Crystal record: Ta2S5 (Pbam)

This crystal was derived from Ta2O5 (Pmm2) by replacing O by S, then relaxing it anew from a structure of space group Pbam.

How was it computed?
The geometry is from PBE (GPAW, 450 eV cutoff) under symmetry constraints. Values from the machine-learned potential MACE-MPA-0 follow a separate relaxation.

Computing times, on virtual CPUs of a shared server
Method | k-points | One run
PBE (GPAW) | 4×2×6 | 2.1 min on 4 CPUs
MACE-MPA-0 | n/a | under 1 s on 1 CPU
One run is the wall time to compute the 14-atom cell from scratch, at fixed geometry with those k-points, plus any analysis of its bands, orbitals and charges, which differs between methods.

An atom moved by 1.8 Å as the cell relaxed, so its bonds may not be those that it was built with. The cell's proportions changed by 44% as it relaxed. The formation energy's elemental references include the S8 molecule.

Where are the atoms?
The crystal is orthorhombic (Pbam). Its primitive cell in extended XYZ format, in Å:
14
Lattice="6.1782 0 0 0 15.4466 0 0 0 4.0206" pbc="T T T"
S 2.006 13.559 0
S 4.172 1.887 0
S 5.095 9.611 0
S 1.083 5.836 0
S 1.849 10.901 2.01
S 4.329 4.546 2.01
S 4.939 12.269 2.01
S 1.24 3.177 2.01
S 0 0 2.01
S 3.089 7.723 2.01
Ta 0.808 13.236 2.01
Ta 5.37 2.21 2.01
Ta 3.897 9.934 2.01
Ta 2.281 5.513 2.01

What does the calculation predict?
Property | Method and value
Band gap (eV) | PBE gives 0.53
Formation energy (eV/atom) | PBE gives −0.684, MACE-MPA-0 gives −0.641
Volume per atom (Å³) | PBE gives 27.41, MACE-MPA-0 gives 25.29
Bulk modulus (GPa) | MACE-MPA-0 gives 24

In PBE the gap is nearly direct; the valence edge is mainly S p; the conduction edge is mainly Ta d.

What is known of its stability?
At 0 K, MACE-MPA-0 finds a vibration that is very soft or unstable. In PBE another structure, of space group Pmmn, lies 44 meV/atom lower.